Crystal record: Hf2ZrTi4N7 (I4mm)

The starting structure is that of TiN (Fm-3m), with 1/7 of the Ti replaced by Zr and 2/7 of the Ti replaced by Hf in one ordered arrangement.

We optimised the atoms and lattice with plane-wave PBEsol in VASP, keeping the symmetry. For comparison we relaxed it with the machine-learned potential PET-OMat-S.

Computing times, on virtual CPUs of a shared server
Method | k-points | One run
PBEsol (VASP) | 10×10×10 | 4.5 min on 8 CPUs
r2SCAN (VASP) | 10×10×10 | 5.8 min on 12 CPUs
PET-OMat-S | n/a | under 1 s on 1 CPU
One run is the wall time to compute the 14-atom cell from scratch, at fixed geometry with those k-points, plus any analysis of its bands, orbitals and charges, which differs between methods.

The density of states is a broadened average over interpolated bands, and can be 20% or more from the value at the Fermi level itself.

Method | Formation energy (eV/atom) | Bulk modulus (GPa) | Density of states within 0.4 eV of E_F (states/eV per atom)
PBEsol | −1.925 | n/a | 0.38
PET-OMat-S | −1.771 | 247 | n/a

At 0 K, PET-OMat-S finds no imaginary vibration in a supercell of 56 atoms.

The crystal is tetragonal (I4mm). Its primitive cell in extended XYZ format, in Å:
14
Lattice="0 -3.088 0 -3.088 0 0 1.544 -1.544 -15.2412" pbc="T T T"
N 0 -3.088 -2.28
N -1.544 -1.544 -4.353
N 0 -3.088 -6.534
N -1.544 -1.544 -8.714
N 0 -3.088 -10.812
N -1.544 -1.544 -12.998
N -1.544 -1.544 -0.027
Ti -1.544 -1.544 -2.291
Ti 0 -3.088 -4.302
Ti 0 -3.088 -8.769
Ti -1.544 -1.544 -10.764
Zr 0 -3.088 -0.106
Hf -1.544 -1.544 -6.538
Hf 0 -3.088 -12.959